Relaxed structures: CaAu2Al

In CaAu2Al, a fraction x of the Ca atoms was replaced by Sr. Every composition used one cell of 16 atoms with 4 of these sites, and the atoms and the lattice relaxed.

CaAu2Al (Cmcm), relaxed in r2SCAN (VASP):
{"group": "Cmcm", "cell": {"a": 4.459, "b": 7.734, "c": 9.66}, "sites": [["Al", "4a", 0, 0, 0], ["Au", "8f", 0, 0.3333, 0.572], ["Ca", "4c", 0, 0.3333, 0.25]]}

CaAu2Al (Cmcm), relaxed in PBEsol (VASP):
{"group": "Cmcm", "cell": {"a": 4.453, "b": 7.72, "c": 9.374}, "sites": [["Al", "4a", 0, 0, 0], ["Au", "8f", 0, 0.3333, 0.5758], ["Ca", "4c", 0, 0.3333, 0.25]]}

SrCa3Au8Al4 (Imm2), relaxed in PBEsol (VASP):
{"group": "Imm2", "cell": {"a": 4.455, "b": 19.411, "c": 7.73}, "sites": [["Al", "4d", 0, 0.1276, 0.0015], ["Al", "4d", 0, 0.3717, 0.9983], ["Au", "4d", 0, 0.0968, 0.6644], ["Au", "4d", 0, 0.1626, 0.3315], ["Au", "4d", 0, 0.3355, 0.3351], ["Au", "4d", 0, 0.4098, 0.6697], ["Ca", "2a", 0, 0, 0.337], ["Ca", "4d", 0, 0.2515, 0.6668], ["Sr", "2b", 0, 0.5, 0.3286]]}

SrCaAu4Al2 (C2/m), relaxed in PBEsol (VASP):
{"group": "C2/m", "cell": {"a": 21.691, "b": 4.45, "c": 7.726, "beta": 110.8}, "sites": [["Al", "2a", 0, 0, 0], ["Al", "2d", 0, 0.5, 0.5], ["Al", "4i", 0.2498, 0.5, 0.747], ["Au", "4i", 0.0273, 0.5, 0.8603], ["Au", "4i", 0.0353, 0, 0.368], ["Au", "4i", 0.2162, 0, 0.5455], ["Au", "4i", 0.2206, 0.5, 0.0583], ["Ca", "4i", 0.1265, 0.5, 0.2908], ["Sr", "4i", 0.1239, 0, 0.7954]]}

Sr3CaAu8Al4 (Imm2), relaxed in PBEsol (VASP):
{"group": "Imm2", "cell": {"a": 4.453, "b": 20.873, "c": 7.735}, "sites": [["Al", "4d", 0, 0.1227, 0.9988], ["Al", "4d", 0, 0.3775, 0.0013], ["Au", "4d", 0, 0.0956, 0.335], ["Au", "4d", 0, 0.1506, 0.6685], ["Au", "4d", 0, 0.3477, 0.6645], ["Au", "4d", 0, 0.41, 0.3312], ["Ca", "2a", 0, 0, 0.6645], ["Sr", "2b", 0, 0.5, 0.6708], ["Sr", "4d", 0, 0.251, 0.3332]]}

SrAu2Al (Cmcm), relaxed in r2SCAN (VASP):
{"group": "Cmcm", "cell": {"a": 4.477, "b": 7.78, "c": 10.861}, "sites": [["Al", "4a", 0, 0, 0], ["Au", "8f", 0, 0.3334, 0.5551], ["Sr", "4c", 0, 0.3333, 0.25]]}

SrAu2Al (Cmcm), relaxed in PBEsol (VASP):
{"group": "Cmcm", "cell": {"a": 4.46, "b": 7.751, "c": 10.673}, "sites": [["Al", "4a", 0, 0, 0], ["Au", "8f", 0, 0.3334, 0.5554], ["Sr", "4c", 0, 0.3335, 0.25]]}
